Relaxed structures: InAlPAs

One point defect at a time was put into InAlPAs: Al vacancy (next to 4 As); As-on-Al antisite (next to 4 As); As-on-In antisite (next to 2 As and 2 P). The perfect cell has 32 atoms. Its lattice was held, and the atoms relaxed.

InAlPAs (Pmm2), relaxed in vdW-DF2 (VASP):
{"group": "Pmm2", "cell": {"a": 4.2, "b": 4.22, "c": 11.967}, "sites": [["Al", "1a", 0, 0, 0.8754], ["Al", "1d", 0.5, 0.5, 0.1148], ["As", "1b", 0, 0.5, 0.9947], ["As", "1c", 0.5, 0, 0.2323], ["In", "1a", 0, 0, 0.3746], ["In", "1d", 0.5, 0.5, 0.6356], ["P", "1b", 0, 0.5, 0.5049], ["P", "1c", 0.5, 0, 0.7678]]}

A neutral Al vacancy (next to 4 As) in InAlPAs (Pmm2), 32-atom cell, spin-polarized, relaxed in r2SCAN (VASP):
{"group": "Fmm2", "cell": {"a": 8.192, "b": 16.33, "c": 23.174}, "sites": [["Al", "4a", 0, 0, 0.8144], ["Al", "8c", 0, 0.2487, 0.8149], ["Al", "16e", 0.2481, 0.1243, 0.9361], ["As", "8b", 0.25, 0.25, 0.2562], ["As", "8c", 0, 0.1242, 0.8761], ["As", "8c", 0, 0.1301, 0.3777], ["As", "8d", 0.2337, 0, 0.2638], ["In", "4a", 0, 0, 0.0576], ["In", "4a", 0, 0, 0.5572], ["In", "8c", 0, 0.2496, 0.5583], ["In", "16e", 0.249, 0.1202, 0.1893], ["P", "8b", 0.25, 0.25, 0.4915], ["P", "8c", 0, 0.1239, 0.6234], ["P", "8c", 0, 0.1248, 0.123], ["P", "8d", 0.2497, 0, 0.9914]]}

A neutral Al vacancy (next to 4 As) in InAlPAs (Pmm2), 32-atom cell, spin-polarized, relaxed in PBEsol (VASP) (doubtful):
{"group": "Fmm2", "cell": {"a": 8.183, "b": 16.315, "c": 23.094}, "sites": [["Al", "4a", 0, 0, 0.8144], ["Al", "8c", 0, 0.2477, 0.3174], ["Al", "16e", 0.2448, 0.124, 0.4348], ["As", "8b", 0.25, 0.25, 0.2573], ["As", "8c", 0, 0.1162, 0.3708], ["As", "8c", 0, 0.1248, 0.8768], ["As", "8d", 0.2239, 0, 0.2676], ["In", "4a", 0, 0, 0.0573], ["In", "4a", 0, 0, 0.5574], ["In", "8c", 0, 0.2499, 0.5578], ["In", "16e", 0.2488, 0.1195, 0.19], ["P", "8b", 0.25, 0.25, 0.4909], ["P", "8c", 0, 0.1239, 0.6241], ["P", "8c", 0, 0.1245, 0.1235], ["P", "8d", 0.2498, 0, 0.4914]]}

A neutral Al vacancy (next to 4 As) in InAlPAs (Pmm2), 32-atom cell, spin-polarized, relaxed in vdW-DF2 (VASP) (doubtful):
{"group": "Fmm2", "cell": {"a": 8.439, "b": 16.8, "c": 23.934}, "sites": [["Al", "4a", 0, 0, 0.8161], ["Al", "8c", 0, 0.249, 0.3177], ["Al", "16e", 0.2473, 0.1242, 0.4355], ["As", "8b", 0.25, 0.25, 0.2586], ["As", "8c", 0, 0.122, 0.3744], ["As", "8c", 0, 0.1246, 0.8774], ["As", "8d", 0.2328, 0, 0.2661], ["In", "4a", 0, 0, 0.0568], ["In", "4a", 0, 0, 0.5565], ["In", "8c", 0, 0.2498, 0.5571], ["In", "16e", 0.2492, 0.1208, 0.1892], ["P", "8b", 0.25, 0.25, 0.4901], ["P", "8c", 0, 0.1241, 0.623], ["P", "8c", 0, 0.1248, 0.1228], ["P", "8d", 0.2499, 0, 0.9903]]}

A neutral As-on-Al antisite (next to 4 As) in InAlPAs (Pmm2), 32-atom cell, relaxed in r2SCAN (VASP):
{"group": "Fmm2", "cell": {"a": 8.192, "b": 16.33, "c": 23.174}, "sites": [["Al", "4a", 0, 0, 0.8181], ["Al", "8c", 0, 0.2478, 0.817], ["Al", "16e", 0.2487, 0.1256, 0.938], ["As", "4a", 0, 0, 0.3168], ["As", "8b", 0.25, 0.25, 0.2582], ["As", "8c", 0, 0.1242, 0.8778], ["As", "8c", 0, 0.1325, 0.3805], ["As", "8d", 0.2371, 0, 0.7548], ["In", "4a", 0, 0, 0.0577], ["In", "4a", 0, 0, 0.5577], ["In", "8c", 0, 0.2499, 0.0575], ["In", "16e", 0.2489, 0.1264, 0.6868], ["P", "8b", 0.25, 0.25, 0.4927], ["P", "8c", 0, 0.125, 0.1228], ["P", "8c", 0, 0.1257, 0.622], ["P", "8d", 0.2497, 0, 0.492]]}

A neutral As-on-Al antisite (next to 4 As) in InAlPAs (Pmm2), 32-atom cell, relaxed in PBEsol (VASP):
{"group": "Fmm2", "cell": {"a": 8.183, "b": 16.315, "c": 23.094}, "sites": [["Al", "4a", 0, 0, 0.8181], ["Al", "8c", 0, 0.248, 0.8168], ["Al", "16e", 0.2486, 0.1254, 0.9383], ["As", "4a", 0, 0, 0.3166], ["As", "8b", 0.25, 0.25, 0.2577], ["As", "8c", 0, 0.1244, 0.8779], ["As", "8c", 0, 0.1315, 0.3803], ["As", "8d", 0.2379, 0, 0.7546], ["In", "4a", 0, 0, 0.0579], ["In", "4a", 0, 0, 0.5579], ["In", "8c", 0, 0.2499, 0.0576], ["In", "16e", 0.249, 0.1263, 0.6865], ["P", "8b", 0.25, 0.25, 0.493], ["P", "8c", 0, 0.1251, 0.1227], ["P", "8c", 0, 0.1256, 0.6219], ["P", "8d", 0.2498, 0, 0.4925]]}

A neutral As-on-Al antisite (next to 4 As) in InAlPAs (Pmm2), 32-atom cell, relaxed in vdW-DF2 (VASP):
{"group": "Fmm2", "cell": {"a": 8.439, "b": 16.8, "c": 23.934}, "sites": [["Al", "4a", 0, 0, 0.8187], ["Al", "8c", 0, 0.2477, 0.8176], ["Al", "16e", 0.2484, 0.1256, 0.9383], ["As", "4a", 0, 0, 0.317], ["As", "8b", 0.25, 0.25, 0.2591], ["As", "8c", 0, 0.1242, 0.8781], ["As", "8c", 0, 0.1327, 0.3813], ["As", "8d", 0.2354, 0, 0.7551], ["In", "4a", 0, 0, 0.0572], ["In", "4a", 0, 0, 0.5572], ["In", "8c", 0, 0.2499, 0.0571], ["In", "16e", 0.2488, 0.1267, 0.6866], ["P", "8b", 0.25, 0.25, 0.4919], ["P", "8c", 0, 0.125, 0.1224], ["P", "8c", 0, 0.1258, 0.6215], ["P", "8d", 0.2496, 0, 0.4911]]}

A neutral As-on-In antisite (next to 2 As and 2 P) in InAlPAs (Pmm2), 32-atom cell, relaxed in r2SCAN (VASP):
{"group": "Fmm2", "cell": {"a": 8.192, "b": 16.33, "c": 23.174}, "sites": [["Al", "4a", 0, 0, 0.3121], ["Al", "4a", 0, 0, 0.8128], ["Al", "8c", 0, 0.2498, 0.8119], ["Al", "16e", 0.2488, 0.1245, 0.6923], ["As", "4a", 0, 0, 0.0619], ["As", "8b", 0.25, 0.25, 0.252], ["As", "8c", 0, 0.1228, 0.1338], ["As", "8c", 0, 0.1261, 0.6327], ["As", "8d", 0.2492, 0, 0.7526], ["In", "4a", 0, 0, 0.5631], ["In", "8c", 0, 0.2478, 0.0628], ["In", "16e", 0.2491, 0.125, 0.4327], ["P", "8b", 0.25, 0.25, 0.498], ["P", "8c", 0, 0.1252, 0.8672], ["P", "8c", 0, 0.1253, 0.3665], ["P", "8d", 0.2492, 0, 0.4978]]}

A neutral As-on-In antisite (next to 2 As and 2 P) in InAlPAs (Pmm2), 32-atom cell, relaxed in PBEsol (VASP):
{"group": "Fmm2", "cell": {"a": 8.183, "b": 16.315, "c": 23.094}, "sites": [["Al", "4a", 0, 0, 0.3125], ["Al", "4a", 0, 0, 0.8132], ["Al", "8c", 0, 0.2497, 0.8122], ["Al", "16e", 0.2488, 0.1245, 0.6921], ["As", "4a", 0, 0, 0.0613], ["As", "8b", 0.25, 0.25, 0.2521], ["As", "8c", 0, 0.1222, 0.1331], ["As", "8c", 0, 0.1263, 0.6321], ["As", "8d", 0.2492, 0, 0.7528], ["In", "4a", 0, 0, 0.5627], ["In", "8c", 0, 0.2475, 0.0624], ["In", "16e", 0.249, 0.125, 0.4328], ["P", "8b", 0.25, 0.25, 0.4978], ["P", "8c", 0, 0.1252, 0.8677], ["P", "8c", 0, 0.1253, 0.367], ["P", "8d", 0.2497, 0, 0.4978]]}

A neutral As-on-In antisite (next to 2 As and 2 P) in InAlPAs (Pmm2), 32-atom cell, relaxed in vdW-DF2 (VASP):
{"group": "Fmm2", "cell": {"a": 8.439, "b": 16.8, "c": 23.934}, "sites": [["Al", "4a", 0, 0, 0.3123], ["Al", "4a", 0, 0, 0.8128], ["Al", "8c", 0, 0.2499, 0.8121], ["Al", "16e", 0.2486, 0.1246, 0.6929], ["As", "4a", 0, 0, 0.0618], ["As", "8b", 0.25, 0.25, 0.2525], ["As", "8c", 0, 0.1231, 0.1346], ["As", "8c", 0, 0.1259, 0.6335], ["As", "8d", 0.2494, 0, 0.753], ["In", "4a", 0, 0, 0.5628], ["In", "8c", 0, 0.248, 0.0626], ["In", "16e", 0.2492, 0.125, 0.4321], ["P", "8b", 0.25, 0.25, 0.4976], ["P", "8c", 0, 0.1252, 0.8663], ["P", "8c", 0, 0.1253, 0.3657], ["P", "8d", 0.2497, 0, 0.4974]]}
